Relaxed structures: Ga5Al3Se8

In Ga5Al3Se8, every Se atom was replaced by S or Te. Each began in the structure of Ga5Al3Se8, and the atoms and the lattice relaxed within its symmetry.

Ga5Al3Se8 (P3m1), relaxed in PBE+D3(BJ) (VASP):
{"group": "P3m1", "cell": {"a": 3.756, "c": 32.03}, "sites": [["Al", "1a", 0, 0, 0.7101], ["Al", "1b", "1/3", "2/3", 0.0375], ["Al", "1c", "2/3", "1/3", 0.2107], ["Ga", "1a", 0, 0, 0.7877], ["Ga", "1b", "1/3", "2/3", 0.4606], ["Ga", "1b", "1/3", "2/3", 0.5369], ["Ga", "1b", "1/3", "2/3", 0.96], ["Ga", "1c", "2/3", "1/3", 0.2883], ["Se", "1a", 0, 0, 0.4236], ["Se", "1a", 0, 0, 0.574], ["Se", "1b", "1/3", "2/3", 0.1747], ["Se", "1b", "1/3", "2/3", 0.3256], ["Se", "1b", "1/3", "2/3", 0.6741], ["Se", "1b", "1/3", "2/3", 0.825], ["Se", "1c", "2/3", "1/3", 0.0736], ["Se", "1c", "2/3", "1/3", 0.9227]]}

Ga5Al3S8 (P3m1), relaxed in PBE+D3(BJ) (VASP):
{"group": "P3m1", "cell": {"a": 3.57, "c": 30.96}, "sites": [["Al", "1a", 0, 0, 0.7083], ["Al", "1b", "1/3", "2/3", 0.0393], ["Al", "1c", "2/3", "1/3", 0.2088], ["Ga", "1a", 0, 0, 0.7888], ["Ga", "1b", "1/3", "2/3", 0.4594], ["Ga", "1b", "1/3", "2/3", 0.5385], ["Ga", "1b", "1/3", "2/3", 0.9588], ["Ga", "1c", "2/3", "1/3", 0.2893], ["S", "1a", 0, 0, 0.424], ["S", "1a", 0, 0, 0.574], ["S", "1b", "1/3", "2/3", 0.1749], ["S", "1b", "1/3", "2/3", 0.3251], ["S", "1b", "1/3", "2/3", 0.6744], ["S", "1b", "1/3", "2/3", 0.8246], ["S", "1c", "2/3", "1/3", 0.0734], ["S", "1c", "2/3", "1/3", 0.9232]]}

Ga5Al3Te8 (P3m1), relaxed in PBE+D3(BJ) (VASP):
{"group": "P3m1", "cell": {"a": 4.072, "c": 33.484}, "sites": [["Al", "1a", 0, 0, 0.7123], ["Al", "1b", "1/3", "2/3", 0.035], ["Al", "1c", "2/3", "1/3", 0.2133], ["Ga", "1a", 0, 0, 0.7862], ["Ga", "1b", "1/3", "2/3", 0.4622], ["Ga", "1b", "1/3", "2/3", 0.5351], ["Ga", "1b", "1/3", "2/3", 0.961], ["Ga", "1c", "2/3", "1/3", 0.2873], ["Te", "1a", 0, 0, 0.4239], ["Te", "1a", 0, 0, 0.5735], ["Te", "1b", "1/3", "2/3", 0.1751], ["Te", "1b", "1/3", "2/3", 0.3258], ["Te", "1b", "1/3", "2/3", 0.6741], ["Te", "1b", "1/3", "2/3", 0.8247], ["Te", "1c", "2/3", "1/3", 0.0732], ["Te", "1c", "2/3", "1/3", 0.9225]]}

Ga5Al3S8 (P3m1), held on the lattice of Ga5Al3Se8, relaxed in PBE+D3(BJ) (VASP):
{"group": "P3m1", "cell": {"a": 3.756, "c": 32.033}, "sites": [["Al", "1a", 0, 0, 0.7084], ["Al", "1b", "1/3", "2/3", 0.038], ["Al", "1c", "2/3", "1/3", 0.2103], ["Ga", "1a", 0, 0, 0.7867], ["Ga", "1b", "1/3", "2/3", 0.4611], ["Ga", "1b", "1/3", "2/3", 0.5382], ["Ga", "1b", "1/3", "2/3", 0.9597], ["Ga", "1c", "2/3", "1/3", 0.2886], ["S", "1a", 0, 0, 0.4294], ["S", "1a", 0, 0, 0.5701], ["S", "1b", "1/3", "2/3", 0.1802], ["S", "1b", "1/3", "2/3", 0.3209], ["S", "1b", "1/3", "2/3", 0.6783], ["S", "1b", "1/3", "2/3", 0.819], ["S", "1c", "2/3", "1/3", 0.0684], ["S", "1c", "2/3", "1/3", 0.9277]]}
